Relaxed structures: HfCoNi2Si4

In HfCoNi2Si4, every Ni atom was replaced by Ir or Pt. Each began in the structure of HfCoNi2Si4, and the atoms and the lattice relaxed within its symmetry.

HfCoNi2Si4 (Pm), unstable to distortion according to a learned potential, relaxed in r2SCAN (GPAW):
{"group": "Pm", "cell": {"a": 5.218, "b": 3.653, "c": 5.626, "beta": 102.16}, "sites": [["Co", "1a", 0.0392, 0, 0.1598], ["Hf", "1a", 0.5872, 0, 0.4004], ["Ni", "1b", 0.411, 0.5, 0.7088], ["Ni", "1b", 0.9264, 0.5, 0.7736], ["Si", "1a", 0.1351, 0, 0.621], ["Si", "1a", 0.6476, 0, 0.9067], ["Si", "1b", 0.308, 0.5, 0.0878], ["Si", "1b", 0.9455, 0.5, 0.342]]}

HfCoNi2Si4 (Pm), unstable to distortion according to a learned potential, relaxed in PBE (CP2K):
{"group": "Pm", "cell": {"a": 5.314, "b": 3.677, "c": 5.579, "beta": 101.96}, "sites": [["Co", "1a", 0.0428, 0, 0.1605], ["Hf", "1a", 0.5891, 0, 0.4052], ["Ni", "1b", 0.4156, 0.5, 0.7117], ["Ni", "1b", 0.9329, 0.5, 0.7748], ["Si", "1a", 0.1365, 0, 0.6144], ["Si", "1a", 0.6493, 0, 0.9123], ["Si", "1b", 0.3105, 0.5, 0.0949], ["Si", "1b", 0.9233, 0.5, 0.3263]]}

HfCoIr2Si4 (Pm), relaxed in PBE (CP2K):
{"group": "Pm", "cell": {"a": 5.548, "b": 3.695, "c": 5.83, "beta": 101.37}, "sites": [["Co", "1a", 0.0393, 0, 0.1741], ["Hf", "1a", 0.577, 0, 0.3997], ["Ir", "1b", 0.4359, 0.5, 0.7399], ["Ir", "1b", 0.9422, 0.5, 0.7597], ["Si", "1a", 0.1395, 0, 0.5869], ["Si", "1a", 0.6824, 0, 0.9154], ["Si", "1b", 0.2878, 0.5, 0.1077], ["Si", "1b", 0.8959, 0.5, 0.3165]]}

HfCoPt2Si4 (Pm), relaxed in r2SCAN (GPAW):
{"group": "Pm", "cell": {"a": 5.683, "b": 3.66, "c": 5.817, "beta": 100.32}, "sites": [["Co", "1a", 0.0356, 0, 0.1706], ["Hf", "1a", 0.575, 0, 0.385], ["Pt", "1b", 0.4426, 0.5, 0.7373], ["Pt", "1b", 0.9532, 0.5, 0.7723], ["Si", "1a", 0.1406, 0, 0.5735], ["Si", "1a", 0.6758, 0, 0.9271], ["Si", "1b", 0.2831, 0.5, 0.1176], ["Si", "1b", 0.894, 0.5, 0.3167]]}

HfCoPt2Si4 (Pm), relaxed in PBE (CP2K):
{"group": "Pm", "cell": {"a": 5.601, "b": 3.7, "c": 5.852, "beta": 100.56}, "sites": [["Co", "1a", 0.041, 0, 0.1676], ["Hf", "1a", 0.5846, 0, 0.3989], ["Pt", "1b", 0.4362, 0.5, 0.7307], ["Pt", "1b", 0.9467, 0.5, 0.7726], ["Si", "1a", 0.1374, 0, 0.5723], ["Si", "1a", 0.6637, 0, 0.9387], ["Si", "1b", 0.2987, 0.5, 0.1172], ["Si", "1b", 0.8917, 0.5, 0.3019]]}

HfCoPt2Si4 (Pm), held on the lattice of HfCoNi2Si4, relaxed in PBEsol (VASP):
{"group": "Pm", "cell": {"a": 5.251, "b": 3.658, "c": 5.471, "beta": 102.03}, "sites": [["Co", "1a", 0.0573, 0, 0.159], ["Hf", "1a", 0.604, 0, 0.417], ["Pt", "1b", 0.42, 0.5, 0.716], ["Pt", "1b", 0.9358, 0.5, 0.7849], ["Si", "1a", 0.1277, 0, 0.5742], ["Si", "1a", 0.645, 0, 0.9472], ["Si", "1b", 0.3253, 0.5, 0.1316], ["Si", "1b", 0.8848, 0.5, 0.2701]]}

HfCoPt2Si4 (Pm), held on the lattice of HfCoNi2Si4, relaxed in PBE (CP2K):
{"group": "Pm", "cell": {"a": 5.314, "b": 3.677, "c": 5.579, "beta": 101.96}, "sites": [["Co", "1a", 0.0549, 0, 0.1606], ["Hf", "1a", 0.6014, 0, 0.4147], ["Pt", "1b", 0.4219, 0.5, 0.7182], ["Pt", "1b", 0.937, 0.5, 0.7841], ["Si", "1a", 0.1282, 0, 0.5729], ["Si", "1a", 0.6465, 0, 0.9477], ["Si", "1b", 0.3237, 0.5, 0.1277], ["Si", "1b", 0.8863, 0.5, 0.2741]]}
